Relaxed structures: TmNi2B2C

In TmNi2B2C, every Ni atom was replaced by Mn or Ag. Each began in the structure of TmNi2B2C, and the atoms and the lattice relaxed within its symmetry.

TmAg2B2C (I4/mmm), held on the lattice of TmNi2B2C, spin-polarized, relaxed in PBE (VASP):
{"group": "I4/mmm", "cell": {"a": 3.535, "c": 10.38}, "sites": [["Ag", "4d", 0, 0.5, 0.25], ["B", "4e", 0, 0, 0.3681], ["C", "2b", 0, 0, 0.5], ["Tm", "2a", 0, 0, 0]]}
